Orthorhombic Ba4AuMnO6 from first principles

The starting structure is that of Ba4AgAuO6 (Cmcm), with Ag replaced by Mn.

VASP relaxed the atoms and the lattice in PBE+U, with PBE PAW potentials (O, Mn_pv, Ba_sv_GW, Au), a 520 eV cutoff, Gaussian smearing of 0.05 eV, U = 3.9 eV on Mn d and 4×4×2 k-points along the computed cell's own vectors. r2SCAN was run once at that geometry, with no U, from the same starting spins. The spins are collinear and spin–orbit coupling is left out, so no moment has an orbital part. An atom's moment is the part within a sphere round it, so the atoms' moments needn't add up to the cell's. In a test, such moments on V to Ni lay typically 0.2 to 0.4 μB from measured ordered moments. In a test, a search of spin orders like the one below ended with antiparallel spins for three in four known antiferromagnets, and with parallel ones for seven in eight ferromagnets.

Computing times, on virtual CPUs of a shared server
Method | k-points | Work | Runs | Total CPU time
PBE+U (VASP) | 4×4×2 | 1 cell of 24 atoms, relaxed | 4 | 3.2 h
r2SCAN (VASP) | 4×4×2 | 1 cell of 24 atoms, fixed geometry | 1 | 1.7 h
A total includes any relaxation, mostly from another method's geometry, and further runs for band edges, spin states, other properties or references, whose cells and meshes can differ.

The PBE+U formation energy is against the pure elements, each relaxed by the same method but with no U on Mn. It includes the fitted corrections of Wang et al. (2021) that the Materials Project uses: −0.687 eV for each O and −1.668 eV for each Mn. In a test on known compounds, such values lay typically 0.05 eV per atom from measured enthalpies, and over 0.18 in one case of ten. It doesn't show whether the crystal is stable against other compounds.

The crystal is orthorhombic, Cmcm (No. 63), with a = 13.106 Å, b = 5.891 Å, c = 11.758 Å. These and the sites are of the conventional cell, and the computed one has 24 atoms.

Element | Site | Position | Spin moment in PBE+U (μB) | Spin moment in r2SCAN (μB)
O | 8g | 0.1506, 0.3812, 1/4 | −0.01 | 0.02
O | 8e | 0.1583, 0, 0 | −0.02 | −0.02
O | 8f | 0, 0.6792, 0.1267 | −0.11 | −0.07
Mn | 4c | 0, 0.4498, 1/4 | 4.18 | 3.94
Ba | 8g | 0.1473, 0.0663, 3/4 | 0.01 | 0.01
Ba | 8e | 0.3540, 0, 0 | 0.00 | 0.00
Au | 4a | 0, 0, 0 | −0.24 | −0.22

Property | Method and value
Net spin moment of the 24-atom cell | PBE+U gives 8.00 μB, r2SCAN gives 8.00 μB
Formation energy | PBE+U gives −2.391 eV/atom
Volume | PBE+U gives 18.91 Å³ per atom

In PBE+U the state given has parallel spins, and a gap at the computed k-points. Its spins started with sizes of 5 μB on Mn. The crystal was first relaxed from a start with parallel spins, and one other pattern of signs was then tried at that geometry. The first state is the one given. The other had antiparallel spins that cancel, and lay 237 meV per atom of Mn above it. An order that wasn't tried may lie lower. The relaxation kept the symmetry of the atoms and their starting spins. Any distortions of under 0.02 Å were then averaged out.